CoCrNiO4 (Imma)

The starting structure is that of MgVCrO4 (Imma), with V replaced by Co, and Mg replaced by Ni.

VASP relaxed the atoms and the lattice in PBE+U, with PBE PAW potentials (O, Cr_pv, Co, Ni_pv), a 520 eV cutoff, Gaussian smearing of 0.05 eV, U = 3.7 eV on Cr d, U = 3.32 eV on Co d, U = 6.2 eV on Ni d and 5×5×5 k-points along the computed cell's own vectors. r2SCAN was run once at that geometry, with no U, from the same starting spins. Its potential for Cr has the 3p shell in the core. The spins are collinear and spin–orbit coupling is left out, so no moment has an orbital part. An atom's moment is the part within a sphere round it, so the atoms' moments needn't add up to the cell's. In a test, such moments on V to Ni lay typically 0.2 to 0.4 μB from measured ordered moments. In a test, a search of spin orders like the one below ended with antiparallel spins for three in four known antiferromagnets, and with parallel ones for seven in eight ferromagnets.

Computing times, on virtual CPUs of a shared Intel Xeon server
Method | k-points | Work | Runs | Total CPU time
PBE+U (VASP) | 5×5×5 | 1 cell of 14 atoms, relaxed | 24 | 10 h
r2SCAN (VASP) | 5×5×5 | 1 cell of 14 atoms, fixed geometry | 1 | 25 min
A total includes any relaxation, mostly from another method's geometry, and further runs for band edges, spin states, other properties or references, whose cells and meshes can differ.

The PBE+U formation energy is against the pure elements, each relaxed by the same method but with no U on Cr, Co or Ni. It includes the fitted corrections of Wang et al. (2021) that the Materials Project uses: −0.687 eV for each O, −1.999 eV for each Cr, −1.638 eV for each Co and −2.541 eV for each Ni. In a test on known compounds, such values lay typically 0.05 eV per atom from measured enthalpies, and over 0.18 in one case of ten. It doesn't show whether the crystal is stable against other compounds.

Property | Method and value
Net spin moment of the 14-atom cell | PBE+U gives 2.00 μB, r2SCAN gives 2.00 μB
Formation energy | PBE+U gives −1.667 eV/atom
Volume | PBE+U gives 10.17 Å³ per atom

In PBE+U the state given has antiparallel spins that don't cancel, and a gap at the computed k-points. Its spins started with sizes of 4 μB on Cr and 1 μB on Ni. The crystal was first relaxed from a start with parallel spins, and two other patterns of signs were then tried at that geometry. The lower lay 21 meV per atom of Cr or Ni below the first state, so it was relaxed in its turn and is the one given. The first had parallel spins, with a net moment of 10.00 μB for this cell. An order that wasn't tried may lie lower. The same was done from high starting moments on Co and Ni, which ended 65 meV per atom higher, with up to 3.1 μB on Co or Ni. The relaxation kept the symmetry of the atoms and their starting spins. Any distortions of under 0.02 Å were then averaged out.

The crystal is orthorhombic (Imma). Its 14-atom cell in fractional coordinates:
a, b, c = 5.829, 5.829, 5.829 Å; α, β, γ = 120.2°, 117.44°, 92.07°
O 0.7607 0.2382 0.9775
O 0.7607 0.7832 0.5225
O 0.2393 0.7618 0.0225
O 0.2393 0.2168 0.4775
O 0.7844 0.2471 0.5373
O 0.2099 0.2471 0.9627
O 0.2156 0.7529 0.4627
O 0.7901 0.7529 0.0373
Cr 0 0 0
Cr 0.5 0 0.5
Co 0 0 0.5
Co 0 0.5 0
Ni 0.6191 0.3691 0.25
Ni 0.3809 0.6309 0.75

Spin moments in μB, in the same order of atoms:
PBE+U: −0.06 −0.06 −0.06 −0.06 −0.04 −0.04 −0.04 −0.04 2.92 2.92 0.05 0.05 −1.78 −1.78
r2SCAN: −0.08 −0.08 −0.08 −0.08 −0.05 −0.05 −0.05 −0.05 2.83 2.83 0.06 0.06 −1.61 −1.61